Relaxed structures: LiTi2O4

In LiTi2O4, a fraction x of the Li atoms was replaced by Na. Every composition used one cell of 14 atoms with 2 of these sites, and the atoms and the lattice relaxed.

NaLiTi4O8 (F-43m), relaxed in PBEsol (VASP):
{"group": "F-43m", "cell": {"a": 8.498}, "sites": [["Li", "4a", 0, 0, 0], ["Na", "4d", 0.25, 0.25, 0.75], ["O", "16e", 0.1071, 0.1071, 0.6071], ["O", "16e", 0.1384, 0.1384, 0.1384], ["Ti", "16e", 0.1249, 0.1249, 0.3751]]}

NaTi2O4 (Fd-3m), relaxed in PBEsol (VASP):
{"group": "Fd-3m", "origin": 2, "cell": {"a": 8.615}, "sites": [["Na", "8b", 0.125, 0.125, 0.625], ["O", "32e", 0.0185, 0.0185, 0.2315], ["Ti", "16c", 0, 0, 0]]}
